Lu2Pt2BiSb (R3m)

The starting structure is that of LuPtBi (F-43m), with half of the Bi replaced by Sb in one ordered arrangement.

Method
Structure relaxed by PBEsol in the program VASP. Relaxed separately: the machine-learned potential PET-OMAD-S.

Computing times, on virtual CPUs of a shared server
Method | k-points | One run
PBEsol (VASP) | 9×9×9 | 3.7 min on 1 CPU
PET-OMAD-S | n/a | under 1 s on 1 CPU
One run is the wall time to compute the 6-atom cell from scratch, at fixed geometry with those k-points, plus any analysis of its bands, orbitals and charges, which differs between methods.

The density of states is a broadened average over interpolated bands, and can be 20% or more from the value at the Fermi level itself. The orbitals' densities at the program's own Fermi level add up to more than the PBEsol density of states. Two such values in three are over 10% too low, and some by half.

Structure
{"space_group": "R3m (No. 160, hexagonal axes)", "abc_angstrom": [4.598, 4.598, 22.565], "angles": [90, 90, 120], "sites": [["Sb", "3a", 0, 0, 0.0001], ["Lu", "3a", 0, 0, 0.7492], ["Lu", "3a", 0, 0, 0.2507], ["Pt", "3a", 0, 0, 0.3728], ["Pt", "3a", 0, 0, 0.8775], ["Bi", "3a", 0, 0, 0.4997]]}

Stability
At 0 K, PET-OMAD-S finds no imaginary vibration in a supercell of 48 atoms.

Properties
Property | PBEsol | PET-OMAD-S
Formation energy (eV/atom) | −1.122 | −1.056
Volume per atom (Å³) | 22.95 | 23.17
Bulk modulus (GPa) | n/a | 100
Density of states at E_F (states/eV per atom) | 0.03 | n/a

It has no band gap in PBEsol.